Relaxed structures: SrCN2

Biaxial strain was applied to SrCN2 in the (0001) plane. Positive strain is tensile. The atoms and the rest of the lattice relaxed, so that the only stress is the imposed one.

SrCN2 (R-3m), relaxed in LDA (Quantum ESPRESSO):
{"group": "R-3m", "cell": {"a": 3.876, "c": 14.974}, "sites": [["C", "3a", 0, 0, 0], ["N", "6c", 0, 0, 0.0821], ["Sr", "3b", 0, 0, 0.5]]}

SrCN2 (R-3m), -1.6% biaxial strain in the (0001) plane, relaxed in PBEsol (VASP):
{"group": "R-3m", "cell": {"a": 3.883, "c": 15.23}, "sites": [["C", "3a", 0, 0, 0], ["N", "6c", 0, 0, 0.0812], ["Sr", "3b", 0, 0, 0.5]]}

SrCN2 (R-3m), -1.6% biaxial strain in the (0001) plane, relaxed in LDA (SIESTA):
{"group": "R-3m", "cell": {"a": 3.83, "c": 15.141}, "sites": [["C", "3a", 0, 0, 0], ["N", "6c", 0, 0, 0.0825], ["Sr", "3b", 0, 0, 0.5]]}

SrCN2 (R-3m), -0.8% biaxial strain in the (0001) plane, relaxed in PBEsol (VASP):
{"group": "R-3m", "cell": {"a": 3.914, "c": 15.149}, "sites": [["C", "3a", 0, 0, 0], ["N", "6c", 0, 0, 0.0816], ["Sr", "3b", 0, 0, 0.5]]}

SrCN2 (R-3m), -0.8% biaxial strain in the (0001) plane, relaxed in LDA (SIESTA):
{"group": "R-3m", "cell": {"a": 3.861, "c": 15.052}, "sites": [["C", "3a", 0, 0, 0], ["N", "6c", 0, 0, 0.0831], ["Sr", "3b", 0, 0, 0.5]]}

SrCN2 (R-3m), +0.8% biaxial strain in the (0001) plane, relaxed in PBEsol (VASP):
{"group": "R-3m", "cell": {"a": 3.977, "c": 14.989}, "sites": [["C", "3a", 0, 0, 0], ["N", "6c", 0, 0, 0.0826], ["Sr", "3b", 0, 0, 0.5]]}

SrCN2 (R-3m), +0.8% biaxial strain in the (0001) plane, relaxed in LDA (SIESTA):
{"group": "R-3m", "cell": {"a": 3.924, "c": 14.874}, "sites": [["C", "3a", 0, 0, 0], ["N", "6c", 0, 0, 0.0841], ["Sr", "3b", 0, 0, 0.5]]}

SrCN2 (R-3m), +1.6% biaxial strain in the (0001) plane, relaxed in PBEsol (VASP):
{"group": "R-3m", "cell": {"a": 4.009, "c": 14.91}, "sites": [["C", "3a", 0, 0, 0], ["N", "6c", 0, 0, 0.083], ["Sr", "3b", 0, 0, 0.5]]}

SrCN2 (R-3m), +1.6% biaxial strain in the (0001) plane, relaxed in LDA (Quantum ESPRESSO):
{"group": "R-3m", "cell": {"a": 3.938, "c": 14.807}, "sites": [["C", "3a", 0, 0, 0], ["N", "6c", 0, 0, 0.0831], ["Sr", "3b", 0, 0, 0.5]]}

SrCN2 (R-3m), +1.6% biaxial strain in the (0001) plane, other dimensions held, relaxed in PBEsol (VASP):
{"group": "R-3m", "cell": {"a": 4.009, "c": 15.068}, "sites": [["C", "3a", 0, 0, 0], ["N", "6c", 0, 0, 0.0822], ["Sr", "3b", 0, 0, 0.5]]}

SrCN2 (R-3m), +1.6% biaxial strain in the (0001) plane, other dimensions held, relaxed in LDA (SIESTA):
{"group": "R-3m", "cell": {"a": 3.955, "c": 14.963}, "sites": [["C", "3a", 0, 0, 0], ["N", "6c", 0, 0, 0.0837], ["Sr", "3b", 0, 0, 0.5]]}
